SrHfS3 (R-3)

SrHfS3 was built from BaHfS3 (R-3) by replacing Ba by Sr.

Method
Structure relaxed by HSE06 in the program VASP. Relaxed separately: r2SCAN (VASP), the machine-learned potential MACE-MPA-0 and revTPSS (VASP).

Computing times, on virtual CPUs of a shared Intel Xeon server
Method | k-points | One run
HSE06 (VASP) | 2×2×2 | 7 min on 4 CPUs
r2SCAN (VASP) | 5×5×5 | 2.2 min on 4 CPUs
revTPSS (VASP) | 5×5×5 | 5.9 min on 8 CPUs
TASK (VASP) | 5×5×5 | 4.1 min on 2 CPUs
HSE12 (VASP) | 3×3×3 | 4.7 min on 16 CPUs
MACE-MPA-0 | n/a | under 1 s on 1 CPU
One run is the wall time to compute the 10-atom cell from scratch, at fixed geometry with those k-points, plus any analysis of its bands, orbitals and charges, which differs between methods. Semilocal runs correct the energies, forces and stresses of HSE06 (VASP) for a coarse k-mesh, and a single run's time leaves them out.

The formation energy's elemental references include the S8 molecule. Optical values are for the mean permittivity over polarisations, from direct transitions, broadened by 0.1 eV or more, and lack excitons, local fields and phonons. They have a k-mesh of their own (8×8×8), which can leave them a few per cent off. For HSE06 they come from its own bands, often on a coarser mesh. The onset of absorption is not the band gap. In tests on known crystals, it was typically 23% too low in PBEsol and 8% too low in r2SCAN, but 9% too high with the hybrid HSE06. In tests on transparent crystals, the index at 589 nm was typically 11% too high in PBEsol and 6% too high in r2SCAN, and 3 or 4% off with the hybrid HSE06. In tests on known crystals, the index and extinction at 193 nm were typically 0.1 off, and at times 0.6. A method whose gap is too narrow can find absorption in a crystal that is really transparent at that wavelength. The HSE06 k-mesh is coarse, which can put its gap about 0.1 eV off.

Structure
{"space_group": "R-3 (No. 148, hexagonal axes)", "abc_angstrom": [6.752, 6.752, 19.197], "angles": [90, 90, 120], "sites": [["S", "18f", 0.0615, 0.3237, 0.256], ["Sr", "6c", 0, 0, 0.1362], ["Hf", "6c", 0, 0, 0.3392]]}

Sr has 6 S at 2.93 to 3.06 Å; Hf has 6 S at 2.52 to 2.57 Å.

Properties
Band gap (eV): HSE06 gives 3.39, r2SCAN gives 2.81, revTPSS gives 2.45
Formation energy (eV/atom): HSE06 gives −1.952, r2SCAN gives −2.067, MACE-MPA-0 gives −1.787, revTPSS gives −1.837
Volume per atom (Å³): HSE06 gives 25.26, r2SCAN gives 25.32, MACE-MPA-0 gives 25.70, revTPSS gives 25.25
Onset of strong absorption (10 per μm), in eV: HSE06 gives 3.63, r2SCAN gives 3.05
Reflectance at 589 nm (%): HSE06 gives 17.8, r2SCAN gives 20.9
Refractive index at 589 nm: HSE06 gives 2.46, r2SCAN gives 2.68
Extinction coefficient at 193 nm: HSE06 gives 1.08, r2SCAN gives 1.52

In HSE06 the gap is indirect; the valence edge is mainly S p.

Experiment
A sample of this composition has been made, with a cell that fits Pnma (Reddy et al., 2026).

Stability
At 0 K, MACE-MPA-0 finds a vibration that is very soft or unstable.